Relaxed structures: HfTiSe2Te2

The amount of As in HfTiSe2Te2 was varied, by putting it in place of one Se atom (next to 3 Hf) in cells of 24 and 12 atoms. In each cell the atoms and the lattice relaxed.

HfTiSe2Te2 (P3m1), relaxed in r2SCAN+rVV10 (VASP):
{"group": "P3m1", "cell": {"a": 3.767, "c": 12.946}, "sites": [["Hf", "1a", 0, 0, 0.4921], ["Se", "1b", "1/3", "2/3", 0.3759], ["Se", "1b", "1/3", "2/3", 0.8832], ["Te", "1c", "2/3", "1/3", 0.1247], ["Te", "1c", "2/3", "1/3", 0.6366], ["Ti", "1a", 0, 0, 0.9874]]}

As substituting for Se (next to 3 Hf) in HfTiSe2Te2 (P3m1), 12.5% As, relaxed in PBE+D3(BJ) (VASP):
{"group": "P3m1", "cell": {"a": 7.357, "c": 12.508}, "sites": [["As", "1a", 0, 0, 0.3625], ["Hf", "1b", "1/3", "2/3", 0.4905], ["Hf", "3d", 0.3284, 0.1642, 0.4883], ["Se", "1a", 0, 0, 0.8775], ["Se", "3d", 0.0013, 0.5007, 0.366], ["Se", "3d", 0.5, 0.0001, 0.8777], ["Te", "1c", "2/3", "1/3", 0.1336], ["Te", "1c", "2/3", "1/3", 0.6431], ["Te", "3d", 0.1662, 0.3324, 0.1343], ["Te", "3d", 0.1668, 0.3337, 0.6454], ["Ti", "1b", "1/3", "2/3", 0.9889], ["Ti", "3d", 0.3328, 0.1664, 0.9896]]}

As substituting for Se (next to 3 Hf) in HfTiSe2Te2 (P3m1), 25% As, relaxed in PBE+D3(BJ) (VASP):
12
Lattice="3.6474 0 0 -1.8237 3.1587 0 0 0 24.9674" pbc="T T T"
Te 1.824 1.053 1.788
As 0 2.106 4.38
Hf 0 0 6.007
Te 1.824 1.053 7.981
Se 0 2.106 10.889
Ti 0 0 12.307
Te 1.824 1.053 14.124
Se 0 2.106 17.095
Hf 0 0 18.676
Te 1.824 1.053 20.615
Se 0 2.106 23.505
Ti 0 0 24.921
